Relaxed structures: Cd3Hg2SeTe4

Films of Cd3Hg2SeTe4 with (11-20) faces were cut to different thicknesses. Each has the bulk's composition, and bare surfaces. Indices refer to the conventional cell of the ordered crystal (R3m). The in-plane lattice was held at the bulk's, and all atoms relaxed.

Cd3Hg2SeTe4 (R3m), relaxed in r2SCAN+D3(BJ)-ATM:
{"group": "R3m", "cell": {"a": 4.566, "c": 55.772}, "sites": [["Cd", "3a", 0, 0, 0.3999], ["Cd", "3a", 0, 0, 0.5967], ["Cd", "3a", 0, 0, 0.8015], ["Hg", "3a", 0, 0, 0.2029], ["Hg", "3a", 0, 0, 0.9986], ["Se", "3a", 0, 0, 0.251], ["Te", "3a", 0, 0, 0.0492], ["Te", "3a", 0, 0, 0.4506], ["Te", "3a", 0, 0, 0.6475], ["Te", "3a", 0, 0, 0.8521]]}

The (11-20) surface of Cd3Hg2SeTe4 (R3m), 4.5 Å film, relaxed in HSE06:
20
Lattice="18.864 0 0 -1.1153 7.8662 0 0 0 15.2717" pbc="T T F"
Te 12.339 0.198 6.206
Te 15.69 3.431 6.202
Te 7.88 4.828 6.179
Te 0.193 6.593 6.217
Se 4.613 1.79 6.489
Hg 18.178 4.145 7.245
Cd 10.344 5.623 7.245
Cd 14.812 0.997 7.25
Hg 7.015 2.447 7.334
Cd 2.674 7.311 7.288
Hg 6.457 6.38 7.938
Hg 18.735 0.212 8.027
Cd 10.902 1.69 8.027
Cd 3.232 3.378 7.983
Cd 14.255 4.93 8.022
Se 4.056 5.723 8.783
Te 8.438 0.894 9.092
Te 0.751 2.66 9.055
Te 11.781 4.131 9.065
Te 15.132 7.365 9.07

The (11-20) surface of Cd3Hg2SeTe4 (R3m), 4.5 Å film, relaxed in PBEsol:
20
Lattice="18.682 -0.0003 0 -1.1047 7.7908 0 0 0 15.2717" pbc="T T F"
Te 12.218 0.196 6.203
Te 15.533 3.394 6.201
Te 7.811 4.787 6.172
Te 0.199 6.533 6.212
Se 4.569 1.763 6.472
Cd 14.659 0.99 7.268
Hg 6.949 2.428 7.339
Hg 18 4.109 7.253
Cd 10.243 5.573 7.259
Cd 2.652 7.233 7.304
Hg 6.397 6.323 7.933
Hg 18.552 0.214 8.018
Cd 10.795 1.677 8.012
Cd 3.205 3.337 7.968
Cd 14.107 4.885 8.003
Se 4.017 5.659 8.8
Te 8.363 0.891 9.1
Te 0.751 2.637 9.059
Te 11.666 4.091 9.069
Te 14.98 7.289 9.071

The (11-20) surface of Cd3Hg2SeTe4 (R3m), 4.5 Å film, relaxed in r2SCAN:
20
Lattice="18.8765 0.0022 0 -1.1152 7.8649 0 0 0 15.2717" pbc="T T F"
Te 12.345 0.2 6.204
Te 15.698 3.432 6.198
Te 7.893 4.821 6.16
Te 0.203 6.591 6.203
Se 4.621 1.783 6.488
Cd 14.812 1.007 7.266
Hg 18.188 4.15 7.259
Cd 10.343 5.629 7.253
Cd 2.675 7.309 7.3
Hg 7.026 2.449 7.351
Hg 6.468 6.381 7.921
Hg 18.746 0.217 8.012
Cd 10.901 1.696 8.019
Cd 3.233 3.376 7.972
Cd 14.254 4.94 8.006
Se 4.063 5.715 8.783
Te 8.45 0.888 9.112
Te 0.76 2.658 9.068
Te 11.787 4.133 9.068
Te 15.141 7.364 9.074

The (11-20) surface of Cd3Hg2SeTe4 (R3m), 4.5 Å film, relaxed in r2SCAN+D3(BJ)-ATM:
20
Lattice="18.7691 -0.0015 0 -1.1104 7.831 0 0 0 15.2717" pbc="T T F"
Te 7.848 4.792 6.146
Te 12.271 0.2 6.189
Te 15.603 3.42 6.186
Te 0.196 6.566 6.19
Se 4.594 1.776 6.475
Cd 14.727 1.002 7.265
Hg 18.085 4.129 7.261
Cd 10.287 5.601 7.253
Cd 2.66 7.275 7.3
Hg 6.993 2.429 7.354
Hg 6.438 6.344 7.917
Hg 18.64 0.213 8.01
Cd 10.842 1.685 8.019
Cd 3.215 3.36 7.971
Cd 14.172 4.918 8.006
Se 4.038 5.692 8.797
Te 8.403 0.876 9.126
Te 0.751 2.651 9.081
Te 11.715 4.115 9.082
Te 15.048 7.335 9.086

The (11-20) surface of Cd3Hg2SeTe4 (R3m), 6.8 Å film, relaxed in HSE06:
30
Lattice="18.864 0 0 -1.1153 7.8662 0 0 0 17.5433" pbc="T T F"
Te 7.651 5.087 6.246
Te 12.185 0.391 6.262
Te 15.518 3.565 6.264
Te 0.133 6.721 6.262
Se 4.444 1.878 6.514
Cd 14.82 0.96 6.934
Hg 18.13 4.172 6.922
Cd 10.293 5.677 6.908
Hg 6.917 2.529 6.968
Cd 2.754 7.258 7.053
Te 8.403 0.993 8.772
Cd 11.25 1.345 8.772
Te 0.72 2.653 8.772
Cd 3.552 3.018 8.772
Te 11.736 4.177 8.772
Cd 14.597 4.548 8.772
Se 4.036 5.728 8.772
Hg 6.809 6.017 8.772
Te 15.192 7.349 8.772
Hg -0.749 7.653 8.772
Cd 2.754 7.258 10.49
Cd 14.82 0.96 10.61
Hg 6.917 2.529 10.575
Hg 18.13 4.172 10.621
Cd 10.293 5.677 10.636
Se 4.444 1.878 11.029
Te 12.185 0.391 11.282
Te 15.518 3.565 11.279
Te 7.651 5.087 11.297
Te 0.133 6.721 11.281

The (11-20) surface of Cd3Hg2SeTe4 (R3m), 6.8 Å film, relaxed in PBEsol:
30
Lattice="18.682 -0.0003 0 -1.1047 7.7908 0 0 0 17.5433" pbc="T T F"
Te 12.064 0.394 6.273
Te 15.352 3.532 6.279
Te 7.574 5.051 6.251
Te 0.132 6.66 6.267
Se 4.389 1.863 6.518
Cd 14.665 0.958 6.996
Hg 6.847 2.514 7.014
Hg 17.945 4.135 6.967
Cd 10.179 5.637 6.964
Cd 2.714 7.197 7.11
Te 8.345 0.974 8.772
Cd 11.164 1.317 8.772
Te 0.734 2.616 8.772
Cd 3.539 2.976 8.772
Te 11.633 4.123 8.772
Cd 14.462 4.486 8.772
Se 4.014 5.654 8.772
Hg 6.759 5.95 8.772
Te 15.065 7.258 8.772
Hg -0.726 7.567 8.772
Cd 2.714 7.197 10.433
Cd 14.665 0.958 10.547
Hg 6.847 2.514 10.529
Hg 17.945 4.135 10.576
Cd 10.179 5.637 10.579
Se 4.389 1.863 11.026
Te 12.064 0.394 11.27
Te 15.352 3.532 11.265
Te 7.574 5.051 11.293
Te 0.132 6.66 11.276

The (11-20) surface of Cd3Hg2SeTe4 (R3m), 6.8 Å film, relaxed in r2SCAN:
30
Lattice="18.8765 0.0022 0 -1.1152 7.8649 0 0 0 17.5433" pbc="T T F"
Te 7.653 5.091 6.225
Te 0.144 6.717 6.243
Te 12.193 0.395 6.258
Te 15.512 3.568 6.262
Se 4.437 1.88 6.515
Hg 18.123 4.178 6.946
Cd 10.285 5.691 6.931
Cd 14.82 0.968 6.969
Hg 6.913 2.537 6.994
Cd 2.753 7.264 7.081
Te 8.418 0.982 8.772
Cd 11.265 1.34 8.772
Te 0.729 2.645 8.772
Cd 3.559 3.026 8.772
Te 11.741 4.176 8.772
Cd 14.606 4.553 8.772
Se 4.052 5.722 8.772
Hg 6.853 5.983 8.772
Te 15.225 7.348 8.772
Hg -0.693 7.621 8.772
Hg 6.913 2.537 10.549
Cd 2.753 7.264 10.463
Cd 14.82 0.968 10.575
Hg 18.123 4.178 10.597
Cd 10.285 5.691 10.612
Se 4.437 1.88 11.029
Te 12.193 0.395 11.285
Te 15.512 3.568 11.281
Te 7.653 5.091 11.318
Te 0.144 6.717 11.301

The (11-20) surface of Cd3Hg2SeTe4 (R3m), 6.8 Å film, relaxed in r2SCAN+D3(BJ)-ATM:
30
Lattice="18.7691 -0.0015 0 -1.1104 7.831 0 0 0 17.5433" pbc="T T F"
Te 7.599 5.072 6.22
Te 0.136 6.692 6.237
Te 12.118 0.399 6.254
Te 15.413 3.559 6.259
Se 4.405 1.877 6.511
Cd 10.225 5.665 6.932
Cd 14.739 0.962 6.971
Hg 6.881 2.519 6.998
Hg 18.021 4.151 6.95
Cd 2.739 7.231 7.081
Te 8.373 0.97 8.772
Cd 11.21 1.327 8.772
Te 0.724 2.627 8.772
Cd 3.542 3.011 8.772
Te 11.671 4.156 8.772
Cd 14.524 4.529 8.772
Se 4.03 5.695 8.772
Hg 6.821 5.94 8.772
Te 15.142 7.315 8.772
Hg -0.68 7.572 8.772
Hg 6.881 2.519 10.546
Cd 2.739 7.231 10.462
Cd 14.739 0.962 10.572
Hg 18.021 4.151 10.593
Cd 10.225 5.665 10.612
Se 4.405 1.877 11.032
Te 12.118 0.399 11.289
Te 15.413 3.559 11.284
Te 7.599 5.072 11.323
Te 0.136 6.692 11.306

The (11-20) surface of Cd3Hg2SeTe4 (R3m), 9.1 Å film, relaxed in HSE06:
40
Lattice="18.864 0 0 -1.1153 7.8662 0 0 0 19.815" pbc="T T F"
Te 7.69 5.004 6.14
Te 12.173 0.358 6.166
Te 15.589 3.55 6.177
Te 0.159 6.683 6.178
Se 4.469 1.878 6.546
Cd 14.741 1.029 7.005
Hg 18.149 4.187 7.048
Cd 10.256 5.698 7.014
Hg 6.93 2.536 7.134
Cd 2.668 7.317 7.228
Hg 6.616 6.197 8.407
Hg -0.988 7.858 8.419
Cd 11.149 1.423 8.549
Cd 14.541 4.628 8.544
Cd 3.518 3.102 8.667
Te 11.721 4.206 8.847
Te 15.085 7.409 8.843
Te 8.354 1.029 8.948
Te 0.699 2.719 8.924
Se 3.978 5.782 8.89
Se 4.536 1.849 10.925
Te 7.796 4.962 10.867
Te 0.141 6.653 10.891
Te 12.279 0.273 10.968
Te 15.643 3.476 10.972
Cd 2.96 7.035 11.148
Cd 15.098 0.695 11.271
Cd 10.591 5.356 11.266
Hg 7.174 2.264 11.408
Hg -0.431 3.925 11.396
Cd 3.225 3.384 12.587
Hg 6.372 6.469 12.681
Hg 18.707 0.254 12.767
Cd 10.813 1.765 12.801
Cd 14.184 4.963 12.81
Se 3.912 5.811 13.269
Te 0.716 2.75 13.637
Te 11.615 4.291 13.649
Te 15.032 7.483 13.638
Te 8.248 1.071 13.675

The (11-20) surface of Cd3Hg2SeTe4 (R3m), 9.1 Å film, relaxed in PBEsol:
40
Lattice="18.682 -0.0003 0 -1.1047 7.7908 0 0 0 19.815" pbc="T T F"
Te 12.047 0.36 6.191
Te 15.428 3.513 6.202
Te 7.622 4.963 6.153
Te 0.163 6.622 6.195
Se 4.411 1.86 6.565
Cd 14.578 1.032 7.078
Hg 17.964 4.157 7.097
Cd 10.143 5.659 7.079
Hg 6.852 2.526 7.185
Cd 2.628 7.253 7.297
Hg 6.572 6.129 8.428
Hg -0.97 7.771 8.442
Cd 11.05 1.406 8.562
Cd 14.405 4.573 8.558
Cd 3.494 3.065 8.688
Te 0.701 2.69 8.949
Te 11.615 4.161 8.87
Se 3.951 5.714 8.913
Te 14.942 7.327 8.866
Te 8.284 1.021 8.976
Te 7.732 4.917 10.839
Te 12.167 0.266 10.945
Se 4.503 1.819 10.902
Te 15.495 3.431 10.949
Te 0.149 6.585 10.866
Cd 2.941 6.96 11.127
Cd 14.957 0.677 11.257
Cd 10.498 5.302 11.252
Hg 7.125 2.234 11.387
Hg -0.418 3.875 11.373
Cd 3.18 3.358 12.518
Hg 6.299 6.422 12.63
Hg 18.516 0.262 12.718
Cd 10.695 1.764 12.736
Cd 14.026 4.927 12.737
Se 3.859 5.755 13.25
Te 0.716 2.727 13.62
Te 11.495 4.255 13.624
Te 14.876 7.409 13.613
Te 8.174 1.067 13.662

The (11-20) surface of Cd3Hg2SeTe4 (R3m), 9.1 Å film, relaxed in r2SCAN:
40
Lattice="18.8765 0.0022 0 -1.1152 7.8649 0 0 0 19.815" pbc="T T F"
Te 7.713 4.972 6.107
Te 0.173 6.662 6.148
Te 12.171 0.355 6.163
Te 15.603 3.548 6.18
Se 4.477 1.875 6.556
Cd 14.725 1.045 7.04
Cd 10.25 5.704 7.047
Hg 18.158 4.188 7.097
Hg 6.94 2.533 7.196
Cd 2.649 7.328 7.264
Hg 0.123 0.025 8.348
Hg 6.607 6.235 8.311
Cd 11.151 1.413 8.547
Cd 14.559 4.627 8.545
Cd 3.53 3.104 8.67
Te 15.101 7.409 8.844
Te 11.737 4.197 8.854
Se 3.987 5.779 8.893
Te 8.365 1.018 9.005
Te 0.713 2.721 8.968
Te 7.808 4.951 10.81
Te 0.155 6.653 10.847
Se 4.545 1.846 10.922
Te 12.295 0.264 10.961
Te 15.658 3.477 10.971
Cd 2.972 7.037 11.145
Cd 15.116 0.694 11.27
Cd 10.593 5.346 11.268
Hg 7.164 2.302 11.504
Hg -0.434 3.958 11.467
Cd 3.207 3.395 12.551
Hg 6.383 6.465 12.619
Hg 18.716 0.255 12.718
Cd 10.808 1.772 12.768
Cd 14.167 4.977 12.775
Se 3.92 5.808 13.259
Te 15.046 7.48 13.635
Te 8.271 1.04 13.708
Te 0.731 2.73 13.667
Te 11.614 4.287 13.652

The (11-20) surface of Cd3Hg2SeTe4 (R3m), 9.1 Å film, relaxed in r2SCAN+D3(BJ)-ATM:
40
Lattice="18.7691 -0.0015 0 -1.1104 7.831 0 0 0 19.815" pbc="T T F"
Te 7.668 4.944 6.102
Te 0.171 6.63 6.142
Te 12.094 0.355 6.161
Te 15.515 3.532 6.178
Se 4.449 1.87 6.556
Cd 14.637 1.04 7.054
Hg 18.06 4.162 7.118
Cd 10.191 5.679 7.061
Hg 6.905 2.517 7.217
Cd 2.631 7.297 7.277
Hg 0.12 0.029 8.334
Hg 6.568 6.208 8.299
Cd 11.087 1.405 8.546
Cd 14.479 4.603 8.541
Cd 3.51 3.093 8.669
Te 11.671 4.176 8.865
Se 3.965 5.753 8.904
Te 15.012 7.375 8.854
Te 8.318 1.007 9.027
Te 0.708 2.705 8.99
Te 7.762 4.923 10.788
Te 0.153 6.621 10.825
Se 4.52 1.837 10.911
Te 12.226 0.261 10.95
Te 15.567 3.459 10.961
Cd 2.955 7.008 11.146
Cd 15.034 0.688 11.274
Cd 10.532 5.321 11.269
Hg 7.123 2.292 11.516
Hg -0.435 3.944 11.481
Cd 3.186 3.381 12.538
Hg 6.35 6.433 12.598
Hg 18.615 0.247 12.697
Cd 10.746 1.763 12.754
Cd 14.082 4.956 12.761
Se 3.894 5.785 13.259
Te 14.959 7.447 13.636
Te 8.223 1.028 13.713
Te 0.726 2.715 13.673
Te 11.539 4.271 13.654
